Monoclinic Ta3S2O2 from first principles

Ta3S2O2 was modelled from Nb3S2O2 (Pm; itself made from Nb3S4 by substitution) by replacing Nb by Ta.

How was it computed?
VASP relaxed the cell in PBE, with PBE PAW potentials (O, S, Ta_pv), a 520 eV cutoff, Gaussian smearing of 0.1 eV.

Computing times, on virtual CPUs of a shared server
Method | k-points | One run
PBE (VASP) | 4×10×4 | 4 min on 6 CPUs
rSCAN (VASP) | 4×10×4 | 3.9 min on 12 CPUs
One run is the wall time to compute the 14-atom cell from scratch, at fixed geometry with those k-points, plus any analysis of its bands, orbitals and charges, which differs between methods.

A machine-learned potential finds that this structure, once disturbed, distorts and gains at least 18 meV per atom. The density of states is a broadened average over interpolated bands, and can be 20% or more from the value at the Fermi level itself. The formation energy's elemental references include the S8 molecule.

Where are the atoms?
The crystal is monoclinic (Pm). Its primitive cell in POSCAR format:
Ta3S2O2
1.0
9.9565 0 -0.0986
0 3.1201 0
-5.0623 0 7.6753
O S Ta
4 4 6
Direct
0.6756 0.5 0.0617
0.6053 0 0.7229
0.0074 0.5 0.6194
0.3377 0.5 0.6725
0.0467 0 0.2947
0.3457 0.5 0.2806
0.2854 0 0.9353
0.6925 0 0.3874
0.3606 0 0.4896
0.8848 0.5 0.3424
0.496 0.5 0.1336
0.5115 0 0.8939
0.1389 0 0.6089
0.6119 0.5 0.5571

What does the calculation predict?
Property | PBE
Formation energy (eV/atom) | −1.324
Volume per atom (Å³) | 16.92
Density of states within 0.4 eV of E_F (states/eV per atom) | 0.36

It has no band gap in PBE, and the states at the Fermi level are mainly Ta d. The machine-learned potential SevenNet-l3i5 has no result, as it relaxes the crystal to another structure.